Relaxed structures: Ge3Si

Films of Ge3Si with (100) faces were cut to different thicknesses. Hydrogen caps every broken bond. Indices refer to the conventional cell of the ordered crystal (C2/m). On the cubic axes of the simpler crystal in which Si and Ge aren't told apart, (100) is of the type {111}. The in-plane lattice was held at the bulk's, and all atoms relaxed.

Ge3Si (C2/m), relaxed in r2SCAN (VASP):
{"group": "C2/m", "cell": {"a": 13.148, "b": 3.969, "c": 6.869, "beta": 100.04}, "sites": [["Ge", "4i", 0.0945, 0, 0.5315], ["Ge", "4i", 0.154, 0, 0.2121], ["Ge", "4i", 0.1562, 0.5, 0.7247], ["Si", "4i", 0.0909, 0.5, 0.0306]]}

Ge3Si (C2/m), relaxed in PBEsol (GPAW):
{"group": "C2/m", "cell": {"a": 13.166, "b": 3.977, "c": 6.88, "beta": 100.06}, "sites": [["Ge", "4i", 0.0946, 0, 0.5313], ["Ge", "4i", 0.154, 0, 0.2119], ["Ge", "4i", 0.1561, 0.5, 0.7246], ["Si", "4i", 0.0908, 0.5, 0.0305]]}

The (100) surface of Ge3Si (C2/m), 6.5 Å film, hydrogen-capped, relaxed in r2SCAN (VASP):
12
Lattice="3.9682 0.0004 0 -0.0006 6.8665 0 0 0 20.1671" pbc="T T F"
H 0 1.072 6.563
H 1.984 4.646 6.588
Ge 0 1.103 8.103
Ge 1.984 4.614 8.127
Ge 1.984 2.287 8.866
Si 0 5.719 8.911
Ge 1.984 2.287 11.301
Si 0 5.722 11.256
Ge 1.984 6.826 12.04
Ge 0 3.471 12.064
H 0 3.502 13.604
H 1.984 6.794 13.579

The (100) surface of Ge3Si (C2/m), 6.5 Å film, hydrogen-capped, relaxed in PBEsol (GPAW):
12
Lattice="3.9771 0.0004 0 -0.0006 6.8801 0 0 0 20.1671" pbc="T T F"
H 0 1.072 6.535
H 1.989 4.66 6.562
Ge 0 1.107 8.1
Ge 1.989 4.624 8.127
Ge 1.989 2.293 8.865
Si 0 5.731 8.912
Ge 1.989 2.29 11.302
Si 0 5.732 11.255
Ge 1.988 6.839 12.04
Ge 0 3.476 12.067
H 0 3.511 13.632
H 1.988 6.804 13.605

The (100) surface of Ge3Si (C2/m), 13.0 Å film, hydrogen-capped, relaxed in r2SCAN (VASP):
20
Lattice="3.9682 0.0004 0 -0.0006 6.8665 0 0 0 26.6507" pbc="T T F"
H 0.001 1.06 6.566
H 1.984 4.658 6.596
Ge 0.001 1.099 8.106
Ge 1.984 4.617 8.137
Ge 1.985 2.287 8.866
Si 0 5.718 8.926
Ge 1.985 2.286 11.307
Si 0 5.72 11.274
Ge 0 3.469 12.11
Ge 1.984 6.826 12.086
Ge 1.984 6.825 14.541
Ge 0 3.468 14.564
Ge 0.001 1.142 15.344
Si 1.984 4.574 15.377
Si 1.984 4.576 17.725
Ge 0.001 1.141 17.785
Ge 1.985 2.329 18.544
Ge 0 5.677 18.514
H 1.985 2.367 20.085
H 0 5.636 20.055

The (100) surface of Ge3Si (C2/m), 13.0 Å film, hydrogen-capped, relaxed in PBEsol (GPAW):
20
Lattice="3.9771 0.0004 0 -0.0006 6.8801 0 0 0 26.6507" pbc="T T F"
H 0.001 1.061 6.536
H 1.989 4.673 6.568
Ge 0.001 1.104 8.102
Ge 1.989 4.628 8.133
Ge 1.989 2.294 8.863
Si 0 5.732 8.923
Ge 1.989 2.291 11.306
Si 0 5.732 11.271
Ge 0 3.476 12.109
Ge 1.989 6.84 12.085
Ge 1.989 6.839 14.542
Ge 0 3.475 14.566
Ge 0.001 1.144 15.344
Si 1.989 4.582 15.379
Si 1.989 4.583 17.727
Ge 0.001 1.14 17.788
Ge 1.989 2.33 18.548
Ge 0 5.686 18.517
H 1.989 2.373 20.115
H 0 5.642 20.083

The (100) surface of Ge3Si (C2/m), 19.5 Å film, hydrogen-capped, relaxed in r2SCAN (VASP):
28
Lattice="3.9682 0.0004 0 -0.0006 6.8665 0 0 0 33.1344" pbc="T T F"
H 0.001 1.064 6.567
H 1.985 4.658 6.602
Ge 0.001 1.101 8.108
Ge 1.985 4.618 8.142
Ge 1.985 2.288 8.871
Si 0 5.72 8.928
Ge 1.985 2.287 11.313
Si 0 5.723 11.276
Ge 0.001 3.473 12.115
Ge 1.984 6.827 12.091
Ge 1.984 6.822 14.547
Ge 0.001 3.47 14.572
Ge 0.001 1.142 15.344
Si 1.985 4.573 15.39
Si 1.985 4.575 17.744
Ge 0.001 1.139 17.791
Ge 1.985 2.326 18.587
Ge 0 5.677 18.563
Ge 1.985 2.321 21.044
Ge 0 5.675 21.02
Ge 1.984 6.86 21.821
Si 0.001 3.424 21.858
Si 0.001 3.427 24.206
Ge 1.985 6.86 24.264
Ge 0.001 1.18 25.027
Ge 1.985 4.53 24.992
H 1.985 4.49 26.532
H 0.001 1.217 26.567

The (100) surface of Ge3Si (C2/m), 19.5 Å film, hydrogen-capped, relaxed in PBEsol (GPAW):
28
Lattice="3.9771 0.0004 0 -0.0006 6.8801 0 0 0 33.1344" pbc="T T F"
H 0.001 1.066 6.539
H 1.989 4.671 6.568
Ge 0.001 1.106 8.105
Ge 1.989 4.629 8.134
Ge 1.99 2.295 8.866
Si 0.001 5.733 8.923
Ge 1.99 2.292 11.311
Si 0.001 5.733 11.271
Ge 0.001 3.478 12.113
Ge 1.989 6.839 12.085
Ge 1.989 6.837 14.544
Ge 0.001 3.478 14.572
Ge 0.001 1.145 15.342
Si 1.989 4.583 15.39
Si 1.989 4.583 17.744
Ge 0.001 1.141 17.792
Ge 1.989 2.329 18.59
Ge 0 5.687 18.562
Ge 1.989 2.327 21.049
Ge 0 5.687 21.022
Ge 1.989 6.874 21.823
Si 0 3.432 21.864
Si 0 3.433 24.211
Ge 1.989 6.87 24.268
Ge 0 1.179 25.03
Ge 1.989 4.537 25.001
H 0 1.219 26.596
H 1.989 4.495 26.566
